Relaxed structures: Cu2PBr

In Cu2PBr, every Cu atom was replaced by Mg, Mn or Pd. Each began in the structure of Cu2PBr, and the atoms and the lattice relaxed within its symmetry.

Mn2PBr (P-6m2), held on the lattice of Cu2PBr, spin-polarized, relaxed in rev-vdW-DF2 (VASP):
{"group": "P-6m2", "cell": {"a": 3.95, "c": 18.412}, "sites": [["Br", "1c", "1/3", "2/3", 0], ["Br", "2g", 0, 0, 0.1983], ["Mn", "1d", "1/3", "2/3", 0.5], ["Mn", "1e", "2/3", "1/3", 0], ["Mn", "2h", "1/3", "2/3", 0.1357], ["Mn", "2i", "2/3", "1/3", 0.3872], ["P", "1f", "2/3", "1/3", 0.5], ["P", "2g", 0, 0, 0.375]]}
